Relaxed structures: CuInO2

Biaxial strain was applied to CuInO2 in the (0001) plane. Positive strain is tensile. The atoms and the rest of the lattice relaxed, so that the only stress is the imposed one.

CuInO2 (P3m1), -0.75% biaxial strain in the (0001) plane, relaxed in PBE:
{"group": "P3m1", "cell": {"a": 3.45, "c": 5.544}, "sites": [["Cu", "1a", 0, 0, 0.4648], ["In", "1c", "2/3", "1/3", 0.018], ["O", "1a", 0, 0, 0.876], ["O", "1c", "2/3", "1/3", 0.4018]]}

CuInO2 (P3m1), -1.5% biaxial strain in the (0001) plane, relaxed in PBE:
{"group": "P3m1", "cell": {"a": 3.424, "c": 5.59}, "sites": [["Cu", "1a", 0, 0, 0.4662], ["In", "1c", "2/3", "1/3", 0.0198], ["O", "1a", 0, 0, 0.874], ["O", "1c", "2/3", "1/3", 0.4006]]}

CuInO2 (P3m1), -2.25% biaxial strain in the (0001) plane, relaxed in PBE:
{"group": "P3m1", "cell": {"a": 3.398, "c": 5.636}, "sites": [["Cu", "1a", 0, 0, 0.4679], ["In", "1c", "2/3", "1/3", 0.0215], ["O", "1a", 0, 0, 0.872], ["O", "1c", "2/3", "1/3", 0.3992]]}

CuInO2 (P3m1), -2.25% biaxial strain in the (0001) plane, other dimensions held, relaxed in PBE:
{"group": "P3m1", "cell": {"a": 3.398, "c": 5.497}, "sites": [["Cu", "1a", 0, 0, 0.4671], ["In", "1c", "2/3", "1/3", 0.0194], ["O", "1a", 0, 0, 0.869], ["O", "1c", "2/3", "1/3", 0.4051]]}
